Relaxed structures: TiSi

In TiSi, every Ti atom was replaced by V, Zr, Hf or Ta. Each began in the structure of TiSi, and the atoms and the lattice relaxed within its symmetry.

VSi (Cmmm), unstable to distortion according to a learned potential, relaxed in PBE (VASP):
{"group": "Cmmm", "cell": {"a": 3.273, "b": 4.256, "c": 3.733}, "sites": [["Si", "2d", 0, 0, 0.5], ["V", "2b", 0, 0.5, 0]]}

ZrSi (Cmmm), held on the lattice of TiSi, relaxed in PBE (VASP):
{"group": "Cmmm", "cell": {"a": 3.643, "b": 4.223, "c": 3.802}, "sites": [["Si", "2d", 0, 0, 0.5], ["Zr", "2b", 0, 0.5, 0]]}
